Relaxed structures: GeSb2Te4

Sheets with different numbers of (0001) layers were taken from layered GeSb2Te4, stacked as in the bulk. Each sheet stands free in vacuum, and its atoms and in-plane lattice relaxed.

GeSb2Te4 (R3m), relaxed in LDA (SIESTA):
{"group": "R3m", "cell": {"a": 4.249, "c": 40.136}, "sites": [["Ge", "3a", 0, 0, 0.5701], ["Sb", "3a", 0, 0, 0.4286], ["Sb", "3a", 0, 0, 0.997], ["Te", "3a", 0, 0, 0.138], ["Te", "3a", 0, 0, 0.2866], ["Te", "3a", 0, 0, 0.7117], ["Te", "3a", 0, 0, 0.8681]]}

A sheet of GeSb2Te4 (R3m), 1 layer, relaxed in LDA (SIESTA):
7
Lattice="4.1946 0 0 -2.0973 3.6327 0 0 0 24.0148" pbc="T T F"
Te 0 0 6.535
Ge 0 2.422 7.949
Te 2.097 1.211 10.013
Sb 0 0 11.771
Te 0 2.422 13.767
Sb 2.097 1.211 15.765
Te 0 0 17.497

A sheet of GeSb2Te4 (R3m), 2 layers, relaxed in LDA (SIESTA):
14
Lattice="4.2184 0 0 -2.1092 3.6532 0 0 0 37.7486" pbc="T T F"
Te 0 0 6.665
Ge 0 2.435 8.068
Te 2.109 1.218 10.126
Sb 0 0 11.868
Te 0 2.435 13.857
Sb 2.109 1.218 15.844
Te 0 0 17.583
Te 0 2.435 20.195
Ge 2.109 1.218 21.622
Te 0 0 23.652
Sb 0 2.435 25.409
Te 2.109 1.218 27.378
Sb 0 0 29.376
Te 0 2.435 31.088
